Relaxed structures: Cd

Films of Cd with (0001) faces were cut to different thicknesses. Each has the bulk's composition, and bare surfaces. The in-plane lattice was held at the bulk's, and all atoms relaxed.

The (0001) surface of Cd (P63/mmc), 5.6 Å film, relaxed in PBEsol (Quantum ESPRESSO):
2
Lattice="2.9394 0 0 -1.4697 2.5456 0 0 0 15.8191" pbc="T T F"
Cd 1.47 0.849 6.546
Cd 0 1.697 9.273

The (0001) surface of Cd (P63/mmc), 11.3 Å film, relaxed in PBEsol (Quantum ESPRESSO):
4
Lattice="2.9394 0 0 -1.4697 2.5456 0 0 0 21.4573" pbc="T T F"
Cd 1.47 0.849 6.571
Cd 0 1.697 9.354
Cd 1.47 0.849 12.103
Cd 0 1.697 14.886

The (0001) surface of Cd (P63/mmc), 16.9 Å film, relaxed in PBEsol (Quantum ESPRESSO):
6
Lattice="2.9394 0 0 -1.4697 2.5456 0 0 0 27.0956" pbc="T T F"
Cd 1.47 0.849 6.529
Cd 0 1.697 9.308
Cd 1.47 0.849 12.13
Cd 0 1.697 14.966
Cd 1.47 0.849 17.788
Cd 0 1.697 20.566

The (0001) surface of Cd (P63/mmc), 22.6 Å film, relaxed in PBEsol (Quantum ESPRESSO):
8
Lattice="2.9394 0 0 -1.4697 2.5456 0 0 0 32.7338" pbc="T T F"
Cd 1.47 0.849 6.526
Cd 0 1.697 9.306
Cd 1.47 0.849 12.093
Cd 0 1.697 14.915
Cd 1.47 0.849 17.819
Cd 0 1.697 20.64
Cd 1.47 0.849 23.428
Cd 0 1.697 26.208
